Monoclinic ZrTiSe2Te2 from first principles

The starting structure is that of ZrTiTe4 (P2/m), with 1/2 of the Te replaced by Se in one ordered arrangement.

Structure relaxed by PBE+D3(BJ) in a DFT program.

Computing times, on virtual CPUs of a shared Intel Xeon (Granite Rapids) server
Method | k-points | One run
PBE+D3(BJ) | 6×10×6 | 2.4 min on 2 CPUs
r2SCAN | 6×10×6 | 3.3 min on 1 CPU
One run is the wall time to compute the 6-atom cell from scratch, at fixed geometry with those k-points, plus any analysis of its bands, orbitals and charges, which differs between methods.

The density of states is a broadened average over interpolated bands, and can be 20% or more from the value at the Fermi level itself.

data_ZrTiSe2Te2
_symmetry_space_group_name_H-M 'Pm'
_symmetry_Int_Tables_number 6
_cell_length_a 6.275
_cell_length_b 3.683
_cell_length_c 6.42
_cell_angle_alpha 90
_cell_angle_beta 90.23
_cell_angle_gamma 90
loop_
_atom_site_label
_atom_site_fract_x
_atom_site_fract_y
_atom_site_fract_z
Ti1 0.9824 0 0.9998
Se1 0.7491 0.5 0.1527
Se2 0.7364 0 0.6804
Zr1 0.9759 0.5 0.4999
Te1 0.2746 0.5 0.842
Te2 0.2816 0 0.3252

Property | PBE+D3(BJ)
Formation energy (eV/atom) | −1.004
Volume per atom (Å³) | 24.73
Density of states at E_F (states/eV per atom) | 0.32

It has no band gap in PBE+D3(BJ), and the states at the Fermi level are mainly Ti d and Zr d.